Relaxed structures from a DFT study of a vacancy on P's site in InP (F-43m)

They can include metastable forms, forms that only their symmetry keeps from distorting, and reference structures, such as a clean host or a free molecule. Many lattices were held, and may come from another functional.

A supercell with the defect (32 In and 31 P atoms, charge +3), relaxed in r2SCAN:
63
Lattice="0 11.8937 0 -11.8937 0 0 0 0 11.8937" pbc="T T T"
In -3.018 2.969 0.002
In 0.001 5.988 0.002
In -8.922 8.874 0.002
In -5.904 11.892 0.002
P -1.513 4.487 1.442
P -7.405 10.379 1.443
P -4.459 1.486 1.485
P -7.405 4.487 1.528
P -10.406 7.433 1.485
P -4.459 7.433 1.485
P -1.513 10.379 1.528
In -5.904 2.969 2.973
In -8.922 5.988 2.973
In -2.998 5.968 2.989
In -5.923 8.894 2.989
In 0.001 8.874 2.973
In -3.018 11.892 2.973
In -0.318 3.289 3.292
In -8.603 11.573 3.292
P -1.513 1.443 4.486
P -7.405 1.529 4.486
P -10.363 4.487 4.486
P -4.458 4.464 4.464
P -7.427 7.434 4.464
P -1.49 7.432 4.464
P -10.448 10.379 4.486
P -4.46 10.401 4.464
In -8.922 2.969 5.991
In -2.998 2.986 5.972
In -5.941 5.951 5.954
In -0.016 5.968 5.972
In -8.906 8.894 5.971
In -2.981 8.911 5.954
In -5.924 11.876 5.971
In 0.001 11.893 5.991
P -10.406 1.486 7.432
P -4.459 1.486 7.432
P -7.427 4.464 7.433
P -1.49 4.464 7.431
P -10.406 7.433 7.432
P -4.459 7.433 7.432
P -7.427 10.401 7.431
P -1.49 10.401 7.433
In -5.924 2.986 8.897
In 0.001 2.969 8.877
In -8.906 5.968 8.897
In -2.981 5.951 8.915
In -5.941 8.911 8.914
In -0.016 8.894 8.897
In -8.922 11.893 8.877
In -2.998 11.876 8.897
P -7.405 1.443 10.378
P -1.513 1.529 10.378
P -10.449 4.487 10.378
P -4.46 4.464 10.401
P -7.427 7.432 10.401
P -1.49 7.434 10.401
P -10.363 10.379 10.378
P -4.458 10.401 10.401
In -8.603 3.289 11.577
In -0.319 11.573 11.577
In -5.924 5.968 11.879
In -2.998 8.894 11.88

A supercell with the defect (108 In and 107 P atoms, charge +3), relaxed in r2SCAN:
215
Lattice="0 17.8406 0 -17.8406 0 0 0 0 17.8406" pbc="T T T"
In -11.828 0.01 0.009
In -3.039 2.964 0.009
In -17.831 6.012 0.01
In -14.876 14.802 0.009
P -1.519 4.493 1.444
P -13.348 16.322 1.444
P -10.366 1.487 1.486
P -4.5 1.486 1.487
P -13.347 4.493 1.529
P -7.433 4.468 1.486
P -4.476 7.45 1.473
P -16.353 7.474 1.486
P -10.39 7.45 1.498
P -13.372 10.407 1.486
P -7.434 10.406 1.486
P -1.494 10.406 1.487
P -16.354 13.34 1.487
P -10.39 13.364 1.473
P -4.477 13.362 1.501
P -7.433 16.345 1.487
P -1.52 16.32 1.53
In -3.04 0.008 2.965
In -11.828 2.964 2.964
In -5.968 2.987 2.987
In -14.876 6.012 2.964
In -8.91 5.953 2.978
In -3.021 5.993 2.984
In -11.887 8.93 2.978
In -5.956 8.928 2.981
In -0.014 8.941 2.988
In -14.853 11.872 2.987
In -8.912 11.884 2.981
In -2.98 11.882 2.98
In -17.832 14.801 2.965
In -11.847 14.82 2.983
In -5.957 14.859 2.98
In -8.899 17.826 2.988
In -0.333 3.305 3.307
In -14.535 17.507 3.308
P -1.52 1.443 4.494
P -13.347 1.529 4.493
P -7.433 1.486 4.468
P -16.311 4.493 4.492
P -10.401 4.466 4.465
P -4.462 4.461 4.462
P -13.374 7.439 4.465
P -7.432 7.435 4.464
P -1.489 7.434 4.462
P -16.354 10.407 4.468
P -10.405 10.407 4.464
P -4.463 10.405 4.465
P -13.379 13.379 4.462
P -7.435 13.376 4.465
P -1.494 13.373 4.467
P -16.398 16.32 4.494
P -4.467 16.346 4.467
P -10.406 16.351 4.462
In -17.833 0.008 6.013
In -14.876 2.964 6.012
In -8.91 2.979 5.953
In -3.021 2.983 5.994
In -11.888 5.952 5.952
In -5.951 5.955 5.956
In -0.01 5.993 5.994
In -14.861 8.93 5.953
In -8.918 8.922 5.953
In -2.983 8.923 5.956
In -11.885 11.889 5.956
In -5.949 11.89 5.954
In -0.006 11.883 5.954
In -14.857 14.819 5.995
In -8.917 14.857 5.956
In -2.98 14.86 5.953
In -11.847 17.829 5.994
In -5.957 17.833 5.954
P -10.39 1.499 7.45
P -13.374 4.466 7.439
P -7.433 4.464 7.436
P -1.489 4.461 7.435
P -16.34 7.45 7.45
P -10.406 7.434 7.434
P -4.463 7.435 7.437
P -13.376 10.407 7.436
P -7.434 10.406 7.436
P -1.492 10.405 7.437
P -10.405 13.377 7.436
P -4.462 13.378 7.435
P -7.435 16.348 7.437
P -1.494 16.346 7.44
P -13.379 16.351 7.435
P -16.354 1.486 7.473
P -4.477 1.472 7.451
P -16.368 13.363 7.451
In -11.887 2.979 8.929
In -5.955 2.981 8.929
In -0.014 2.987 8.942
In -14.861 5.953 8.929
In -8.918 5.953 8.922
In -2.982 5.955 8.924
In -11.886 8.922 8.922
In -5.951 8.923 8.924
In -0.007 8.928 8.929
In -14.859 11.884 8.929
In -8.917 11.89 8.923
In -2.98 11.89 8.923
In -11.885 14.858 8.924
In -5.949 14.859 8.923
In -0.007 14.859 8.931
In -14.854 17.826 8.942
In -8.912 17.832 8.929
In -2.981 17.833 8.931
P -13.372 1.486 10.406
P -7.433 1.486 10.407
P -1.495 1.486 10.407
P -16.353 4.468 10.406
P -10.404 4.464 10.407
P -4.462 4.464 10.406
P -13.375 7.436 10.407
P -7.434 7.435 10.407
P -1.491 7.435 10.406
P -16.353 10.406 10.407
P -10.405 10.407 10.407
P -4.463 10.406 10.408
P -13.376 13.377 10.406
P -7.434 13.378 10.407
P -1.492 13.376 10.409
P -16.354 16.345 10.407
P -10.405 16.349 10.406
P -4.463 16.348 10.409
In -14.853 2.987 11.872
In -8.911 2.982 11.884
In -2.979 2.979 11.884
In -11.884 5.956 11.889
In -5.948 5.953 11.891
In -0.005 5.953 11.884
In -14.858 8.929 11.885
In -8.917 8.923 11.89
In -2.98 8.922 11.892
In -11.887 11.892 11.892
In -5.95 11.89 11.891
In -0.007 11.884 11.885
In -14.861 14.861 11.884
In -8.918 14.86 11.892
In -2.983 14.857 11.891
In -11.887 17.835 11.884
In -5.956 17.832 11.885
In -0.014 17.826 11.872
P -16.353 1.487 13.34
P -10.39 1.474 13.363
P -4.476 1.499 13.363
P -13.378 4.462 13.378
P -7.434 4.465 13.378
P -1.492 4.466 13.374
P -10.404 7.436 13.378
P -4.46 7.434 13.379
P -16.366 7.45 13.363
P -13.375 10.406 13.378
P -7.434 10.406 13.378
P -1.491 10.407 13.378
P -16.341 13.364 13.364
P -10.406 13.38 13.38
P -4.463 13.377 13.379
P -13.374 16.348 13.375
P -7.433 16.349 13.378
P -1.488 16.351 13.379
In -14.876 0.009 14.801
In -17.831 2.964 14.802
In -11.846 2.984 14.82
In -14.856 5.994 14.82
In -0.01 14.82 14.821
In -3.021 17.829 14.82
In -5.956 2.979 14.86
In -8.916 5.956 14.857
In -2.978 5.952 14.861
In -11.884 8.924 14.858
In -5.948 8.922 14.86
In -0.005 8.929 14.86
In -14.861 11.884 14.86
In -8.918 11.892 14.86
In -2.982 11.889 14.859
In -11.888 14.862 14.862
In -5.951 14.858 14.859
In -8.911 17.835 14.861
P -13.347 1.444 16.32
P -7.433 1.486 16.346
P -1.519 1.529 16.32
P -16.396 4.493 16.32
P -4.465 4.466 16.348
P -7.434 7.436 16.348
P -1.491 7.439 16.348
P -16.353 10.407 16.346
P -10.404 10.406 16.349
P -4.462 10.407 16.349
P -13.375 13.375 16.348
P -7.433 13.377 16.349
P -16.311 16.322 16.321
P -10.401 16.348 16.348
P -10.405 4.462 16.351
P -13.378 7.435 16.352
P -1.488 13.378 16.352
P -4.462 16.351 16.352
In -14.534 3.306 17.508
In -0.334 17.507 17.508
In -8.898 2.987 17.826
In -11.846 5.994 17.829
In -5.956 5.953 17.834
In -14.853 8.942 17.826
In -8.911 8.929 17.831
In -2.979 8.929 17.834
In -11.887 11.884 17.834
In -5.955 11.884 17.832
In -0.014 11.872 17.827
In -3.021 14.819 17.831
In -8.911 14.861 17.834
In -5.968 17.826 17.827

A supercell with the defect (32 In and 31 P atoms, charge +3), relaxed in HSE06 with r2SCAN's correction to the forces for the k-mesh:
63
Lattice="0 11.8446 0 -11.8446 0 0 0 0 11.8446" pbc="T T T"
In -5.882 -0.001 0.004
In -3.006 2.955 0.003
In 0.001 5.96 0.002
In -8.887 8.835 0.004
P -1.508 4.468 1.438
P -7.375 10.334 1.438
P -4.441 1.478 1.48
P -7.372 4.469 1.52
P -10.363 7.398 1.48
P -4.44 7.403 1.479
P -1.506 10.335 1.52
In -5.88 2.956 2.959
In -2.987 5.946 2.976
In -8.885 5.96 2.961
In -11.841 8.837 2.958
In -5.898 8.855 2.977
In -3.004 11.843 2.959
In -0.325 3.283 3.287
In -8.559 11.518 3.286
P -4.44 4.446 4.445
P -7.398 7.402 4.446
P -1.483 7.402 4.444
P -4.441 10.359 4.445
P -1.508 1.438 4.469
P -7.374 1.521 4.468
P -10.322 4.468 4.47
P -10.404 10.336 4.467
In -2.986 2.975 5.947
In -5.916 5.927 5.929
In -0.015 5.946 5.948
In -8.869 8.857 5.948
In -2.967 8.875 5.928
In -5.897 11.828 5.948
In -11.843 -0.001 5.965
In -8.887 2.955 5.967
P -10.363 1.478 7.403
P -4.44 1.481 7.401
P -7.397 4.445 7.402
P -1.483 4.446 7.401
P -10.363 7.404 7.401
P -4.44 7.403 7.402
P -7.397 10.36 7.401
P -1.484 10.359 7.402
In -11.843 2.956 8.841
In -8.886 11.843 8.843
In -5.898 2.973 8.859
In -8.869 5.946 8.857
In -2.968 5.926 8.878
In -5.917 8.876 8.878
In -0.016 8.855 8.859
In -2.987 11.828 8.858
P -7.374 1.439 10.336
P -1.508 1.521 10.335
P -10.403 4.469 10.333
P -10.322 10.334 10.336
P -4.441 4.445 10.358
P -7.397 7.402 10.358
P -1.484 7.402 10.359
P -4.44 10.36 10.359
In -8.559 3.285 11.52
In -0.325 11.518 11.52
In -5.896 5.946 11.83
In -2.987 8.857 11.83

A supercell with the defect (32 In and 31 P atoms, charge +3), relaxed in PBEsol with r2SCAN's correction to the forces for the k-mesh:
63
Lattice="0 11.8636 0 -11.8636 0 0 0 0 11.8636" pbc="T T T"
In -3.013 2.962 0.002
In 0.001 5.972 0.001
In -8.9 8.849 0.003
In -5.888 11.862 0.003
P -1.512 4.478 1.436
P -7.384 10.349 1.436
P -4.447 1.481 1.482
P -7.381 4.479 1.527
P -10.379 7.412 1.482
P -4.447 7.414 1.481
P -1.512 10.349 1.529
In -5.886 2.962 2.965
In -8.898 5.972 2.965
In -2.99 5.953 2.981
In -11.862 8.848 2.965
In -5.91 8.871 2.981
In -3.012 11.86 2.967
In -0.323 3.285 3.289
In -8.578 11.539 3.289
P -1.513 1.435 4.479
P -7.383 1.529 4.477
P -10.333 4.478 4.478
P -4.446 4.455 4.453
P -7.408 7.415 4.454
P -1.488 7.413 4.454
P -10.427 10.349 4.478
P -4.451 10.373 4.454
In -5.925 5.937 5.939
In -2.973 8.889 5.939
In -8.9 2.961 5.979
In -2.989 2.978 5.955
In -0.015 5.953 5.956
In -8.884 8.873 5.955
In -5.91 11.847 5.955
In -0.001 11.861 5.979
P -10.379 1.48 7.413
P -4.447 1.482 7.413
P -7.407 4.454 7.414
P -1.487 4.454 7.412
P -10.379 7.415 7.414
P -4.447 7.415 7.413
P -7.408 10.375 7.412
P -1.488 10.373 7.416
In -11.862 2.961 8.852
In -5.909 2.978 8.875
In -2.973 5.937 8.891
In -8.883 5.953 8.874
In -5.926 8.89 8.892
In -0.015 8.872 8.876
In -2.99 11.847 8.876
In -8.899 11.862 8.855
P -7.382 1.437 10.349
P -1.512 1.529 10.349
P -10.425 4.479 10.347
P -10.334 10.35 10.35
P -4.448 4.454 10.372
P -7.407 7.414 10.373
P -1.488 7.415 10.374
P -4.446 10.374 10.374
In -8.576 3.286 11.542
In -0.324 11.539 11.543
In -5.908 5.953 11.848
In -2.989 8.873 11.85
